Relaxed structures: Hf2ZrScNb4

The Sc and Zr atoms of Hf2ZrScNb4 were arranged in different patterns on the sites that they share. All patterns used one cell of 24 atoms with 6 of these sites, and the atoms and the lattice relaxed.

Hf2ZrScNb4 (Cmm2), Cmm2 order with 0% unlike pairs, relaxed in r2SCAN:
{"group": "Cmm2", "cell": {"a": 3.37, "b": 5.057, "c": 19.155}, "sites": [["Hf", "2a", 0, 0, 0.5009], ["Hf", "2a", 0, 0, 0.9986], ["Nb", "2a", 0, 0, 0.2291], ["Nb", "2a", 0, 0, 0.7321], ["Nb", "2b", 0, 0.5, 0.1221], ["Nb", "2b", 0, 0.5, 0.6233], ["Sc", "2b", 0, 0.5, 0.3574], ["Zr", "2b", 0, 0.5, 0.8563]]}

Hf2ZrScNb4 (Cmm2), Cmm2 order with 0% unlike pairs, relaxed in PBEsol:
{"group": "Cmm2", "cell": {"a": 3.329, "b": 4.944, "c": 19.09}, "sites": [["Hf", "2a", 0, 0, 0.5003], ["Hf", "2a", 0, 0, 0.9978], ["Nb", "2a", 0, 0, 0.2301], ["Nb", "2a", 0, 0, 0.7333], ["Nb", "2b", 0, 0.5, 0.1211], ["Nb", "2b", 0, 0.5, 0.6226], ["Sc", "2b", 0, 0.5, 0.3574], ["Zr", "2b", 0, 0.5, 0.857]]}

Hf2ZrScNb4 (Cmm2), Cmm2 order with 67% unlike pairs, unstable to distortion according to a learned potential, relaxed in r2SCAN:
{"group": "Cmm2", "cell": {"a": 5.013, "b": 10.111, "c": 19.315}, "sites": [["Hf", "2a", 0, 0, 0.0045], ["Hf", "2a", 0, 0, 0.49], ["Hf", "4e", 0, 0.3254, 0.9986], ["Hf", "4e", 0, 0.3434, 0.5078], ["Nb", "2a", 0, 0, 0.2702], ["Nb", "2a", 0, 0, 0.7664], ["Nb", "2b", 0, 0.5, 0.3798], ["Nb", "2b", 0, 0.5, 0.8775], ["Nb", "4e", 0, 0.1655, 0.8776], ["Nb", "4e", 0, 0.1711, 0.376], ["Nb", "4e", 0, 0.3317, 0.2674], ["Nb", "4e", 0, 0.3326, 0.7707], ["Sc", "2b", 0, 0.5, 0.136], ["Sc", "4e", 0, 0.1608, 0.6342], ["Zr", "2b", 0, 0.5, 0.6547], ["Zr", "4e", 0, 0.1659, 0.1458]]}

Hf2ZrScNb4 (Cmm2), Cmm2 order with 67% unlike pairs, unstable to distortion according to a learned potential, relaxed in PBEsol:
{"group": "Cmm2", "cell": {"a": 4.938, "b": 9.939, "c": 19.195}, "sites": [["Hf", "2a", 0, 0, 0.0043], ["Hf", "2a", 0, 0, 0.4928], ["Hf", "4e", 0, 0.3282, 0.9996], ["Hf", "4e", 0, 0.3413, 0.5059], ["Nb", "2a", 0, 0, 0.2683], ["Nb", "2a", 0, 0, 0.7664], ["Nb", "2b", 0, 0.5, 0.3792], ["Nb", "2b", 0, 0.5, 0.878], ["Nb", "4e", 0, 0.1655, 0.8784], ["Nb", "4e", 0, 0.1695, 0.3768], ["Nb", "4e", 0, 0.3324, 0.2669], ["Nb", "4e", 0, 0.3333, 0.7695], ["Sc", "2b", 0, 0.5, 0.1384], ["Sc", "4e", 0, 0.1621, 0.6364], ["Zr", "2b", 0, 0.5, 0.652], ["Zr", "4e", 0, 0.1687, 0.1444]]}

Hf2ZrScNb4 (Cm), unstable to distortion according to a learned potential, relaxed in PBEsol:
{"group": "Cm", "cell": {"a": 9.912, "b": 4.971, "c": 19.135, "beta": 91.77}, "sites": [["Hf", "2a", 0.0012, 0, 0.9994], ["Hf", "2a", 0.0147, 0, 0.496], ["Hf", "2a", 0.1636, 0.5, 0.9972], ["Hf", "2a", 0.1769, 0.5, 0.504], ["Hf", "2a", 0.3344, 0, 0.9995], ["Hf", "2a", 0.3383, 0, 0.4978], ["Nb", "2a", 0.0002, 0.5, 0.1216], ["Nb", "2a", 0.0059, 0.5, 0.6231], ["Nb", "2a", 0.1632, 0.5, 0.7318], ["Nb", "2a", 0.1642, 0.5, 0.2326], ["Nb", "2a", 0.1673, 0, 0.1221], ["Nb", "2a", 0.1735, 0, 0.6216], ["Nb", "2a", 0.3297, 0, 0.2309], ["Nb", "2a", 0.3314, 0, 0.7329], ["Nb", "2a", 0.3335, 0.5, 0.1219], ["Nb", "2a", 0.3422, 0.5, 0.6229], ["Nb", "2a", 0.4977, 0.5, 0.2307], ["Nb", "2a", 0.4988, 0.5, 0.7329], ["Sc", "2a", 0.0001, 0.5, 0.3614], ["Sc", "2a", 0.325, 0.5, 0.8576], ["Sc", "2a", 0.3291, 0.5, 0.3609], ["Zr", "2a", 0.1571, 0, 0.858], ["Zr", "2a", 0.1626, 0, 0.351], ["Zr", "2a", 0.4896, 0, 0.8568]]}
